Relaxed structures: Ca10H10BrCl19

A second Br atom was put on Cl sites at different distances from the first, in Br-doped CaHCl2. All runs used one cell of 40 atoms, in which the atoms and the lattice relaxed.

Ca10H10BrCl19 (P1), relaxed in PBEsol:
40
Lattice="8.1318 -7.0503 -0.2337 -5.8981 -3.694 -8.4023 6.3158 3.3533 -8.281" pbc="T T T"
Cl 7.531 -6.872 -15.514
H 9.55 -5.298 -12.686
H 1.427 -5.179 -12.718
H 5.495 -5.183 -12.745
H 9.369 -6.025 -12.559
H 5.306 -5.911 -12.638
Cl 1.224 -7.769 -9.914
Cl 5.261 -7.77 -9.934
Cl -0.827 -4.203 -9.853
Cl 7.323 -4.214 -9.907
Cl 11.393 -4.212 -9.93
Cl 3.247 -4.233 -9.849
Cl 5.278 -0.741 -9.779
Cl 1.214 -0.742 -9.747
Ca 3.248 -9.002 -8.566
Ca 9.367 -5.445 -8.591
Ca -2.852 -5.448 -8.519
Ca 1.197 -5.43 -8.516
Ca 5.312 -5.429 -8.54
Ca -0.82 -1.92 -8.356
Ca 3.256 -1.933 -8.38
Ca 7.333 -1.925 -8.425
Ca 11.4 -1.93 -8.432
Ca 5.293 1.596 -8.375
Cl 7.352 -6.632 -7.19
Cl -0.826 -6.642 -7.146
Cl 9.369 -3.159 -7.1
Cl 5.313 -3.139 -7.064
Cl -2.837 -3.173 -7.02
Cl 1.219 -3.143 -7.034
Cl 3.269 0.409 -6.986
Cl 7.337 0.405 -7.014
Br 3.263 -6.643 -6.919
H -0.818 -1.487 -4.278
H 3.254 -1.488 -4.301
H -1.006 -2.216 -4.171
H 3.068 -2.216 -4.194
H 7.139 -2.214 -4.209
Cl 3.047 -4.088 -1.524
Cl 1.005 -0.526 -1.436

Ca5H5BrCl9 (P1), close pair, relaxed in PBEsol:
40
Lattice="8.1449 -7.0616 -0.2109 -5.906 -3.6697 -8.4459 6.3282 3.39 -8.353" pbc="T T T"
Cl 7.536 -6.823 -15.591
H 5.518 -5.057 -12.91
H 5.333 -5.78 -12.764
H 9.568 -5.297 -12.779
H 1.443 -5.144 -12.772
H 9.385 -6.018 -12.623
Br 5.267 -7.757 -10.198
Cl 11.408 -4.196 -9.954
Cl 1.208 -7.765 -9.929
Cl -0.816 -4.204 -9.884
Cl 3.248 -4.205 -9.875
Cl 7.341 -4.182 -9.937
Cl 1.233 -0.718 -9.79
Cl 5.287 -0.716 -9.815
Cl 9.379 -0.71 -9.846
Ca 3.231 -9.006 -8.591
Ca 5.324 -5.385 -8.572
Ca 9.378 -5.425 -8.62
Ca -2.855 -5.426 -8.548
Ca 1.206 -5.42 -8.541
Ca 7.348 -1.891 -8.461
Ca 11.41 -1.905 -8.465
Ca -0.797 -1.909 -8.407
Ca 3.265 -1.903 -8.413
Ca 5.295 1.622 -8.418
Cl -0.827 -6.616 -7.168
Cl 7.351 -6.622 -7.237
Cl -2.84 -3.128 -7.078
Cl 1.23 -3.123 -7.068
Cl 5.327 -3.102 -7.095
Cl 9.378 -3.134 -7.134
Cl 7.353 0.445 -7.061
Br 3.289 -6.636 -6.962
Cl 3.266 0.444 -7.028
H -0.81 -1.486 -4.287
H 3.268 -1.475 -4.308
H -1.006 -2.214 -4.196
H 3.075 -2.204 -4.213
H 7.155 -2.203 -4.235
Cl 0.992 -0.553 -1.421

Ca5H5BrCl9 (P1), middle pair, relaxed in PBEsol:
40
Lattice="8.1441 -7.0612 -0.2418 -5.9242 -3.7268 -8.4677 6.31 3.3319 -8.299" pbc="T T T"
Cl 7.507 -6.928 -15.596
H 9.532 -5.379 -12.8
H 1.523 -5.268 -12.846
H 5.516 -5.213 -12.821
H 5.265 -5.921 -12.711
H 9.394 -6.086 -12.557
Br -0.842 -4.216 -10.144
Cl 1.222 -7.811 -9.973
Cl 5.25 -7.776 -9.97
Cl 3.259 -4.253 -9.871
Cl 7.32 -4.238 -9.909
Cl 11.393 -4.239 -9.94
Cl 5.27 -0.762 -9.778
Cl 9.348 -0.771 -9.816
Cl 1.215 -0.739 -9.762
Ca 3.241 -9.047 -8.626
Ca -2.896 -5.494 -8.586
Ca 1.204 -5.475 -8.572
Ca 9.369 -5.466 -8.596
Ca 5.306 -5.455 -8.548
Ca 11.403 -1.951 -8.453
Ca 3.241 -1.956 -8.393
Ca 7.323 -1.953 -8.424
Ca -0.837 -1.919 -8.402
Ca 5.277 1.576 -8.375
Cl -0.846 -6.663 -7.227
Cl 7.348 -6.667 -7.21
Cl -2.845 -3.215 -7.094
Cl 1.18 -3.187 -7.093
Cl 5.296 -3.167 -7.07
Cl 9.374 -3.179 -7.109
Br 3.248 -6.696 -6.958
Cl 3.254 0.384 -6.99
Cl 7.324 0.382 -7.019
H 3.177 -1.572 -4.394
H 2.916 -2.282 -4.335
H 7.243 -2.265 -4.271
H -0.813 -1.507 -4.306
H -1.046 -2.222 -4.199
Cl 0.989 -0.526 -1.425

Ca5H5BrCl9 (P1), far pair, relaxed in PBEsol:
40
Lattice="8.1462 -7.0626 -0.137 -5.9166 -3.5955 -8.3954 6.3175 3.4634 -8.3496" pbc="T T T"
Cl 7.521 -6.669 -15.471
H 9.515 -5.04 -12.804
H 5.552 -5.057 -12.659
H 5.226 -5.744 -12.637
H 1.467 -5.044 -12.628
H 9.438 -5.742 -12.521
Br 1.211 -0.665 -10.01
Cl 5.243 -7.711 -9.853
Cl 7.327 -4.131 -9.866
Cl 11.414 -4.126 -9.883
Cl 1.221 -7.703 -9.831
Cl -0.849 -4.154 -9.822
Cl 3.258 -4.181 -9.817
Cl 5.3 -0.661 -9.788
Cl 9.374 -0.655 -9.798
Ca 3.238 -8.924 -8.462
Ca -2.871 -5.368 -8.459
Ca 5.322 -5.354 -8.491
Ca 1.192 -5.342 -8.473
Ca 9.379 -5.334 -8.542
Ca 3.279 -1.854 -8.392
Ca -0.851 -1.842 -8.373
Ca 7.342 -1.828 -8.409
Ca 11.415 -1.829 -8.412
Ca 5.29 1.693 -8.411
Cl -0.83 -6.535 -7.079
Cl 7.375 -6.547 -7.148
Cl 9.379 -3.044 -7.067
Cl -2.857 -3.065 -7
Cl 1.213 -3.016 -7.047
Cl 5.321 -3.041 -7.043
Cl 3.25 0.508 -7.035
Cl 7.331 0.518 -7.025
Br 3.26 -6.533 -6.855
H 3.302 -1.455 -4.256
H 3.002 -2.151 -4.232
H -1.083 -2.128 -4.201
H 7.075 -2.144 -4.214
H -0.759 -1.44 -4.224
Cl 1.008 -0.556 -1.405

CaHCl2 (P1), relaxed in PBEsol:
40
Lattice="8.1194 -7.0385 -0.24 -5.8939 -3.7016 -8.373 6.3018 3.3337 -8.2336" pbc="T T T"
Cl 7.513 -6.88 -15.431
Cl 5.484 -3.317 -15.338
H 9.535 -5.252 -12.687
H 1.421 -5.189 -12.666
H 5.475 -5.199 -12.69
H 9.353 -5.981 -12.571
H 5.289 -5.928 -12.584
Cl 1.206 -7.781 -9.895
Cl 5.265 -7.784 -9.911
Cl 7.295 -4.229 -9.854
Cl 11.364 -4.223 -9.881
Cl -0.818 -4.223 -9.807
Cl 3.239 -4.229 -9.822
Cl 1.207 -0.753 -9.7
Cl 5.268 -0.75 -9.727
Ca 3.24 -8.981 -8.529
Ca -2.85 -5.452 -8.475
Ca 1.214 -5.454 -8.476
Ca 5.276 -5.454 -8.497
Ca 9.339 -5.454 -8.539
Ca 7.31 -1.943 -8.368
Ca 11.373 -1.944 -8.382
Ca -0.816 -1.943 -8.311
Ca 3.247 -1.944 -8.335
Ca 5.283 1.584 -8.319
Cl 3.251 -6.652 -7.113
Cl 7.321 -6.648 -7.142
Cl -2.841 -3.177 -6.972
Cl 1.223 -3.17 -6.987
Cl 5.289 -3.168 -7.013
Cl 9.346 -3.174 -7.044
Cl 7.319 0.387 -6.955
Cl 3.258 0.393 -6.932
H -0.817 -1.489 -4.256
H 3.249 -1.484 -4.277
H -1.002 -2.218 -4.15
H 3.065 -2.214 -4.171
H 7.131 -2.217 -4.188
Cl 3.035 -4.081 -1.515
Cl 1.008 -0.515 -1.421
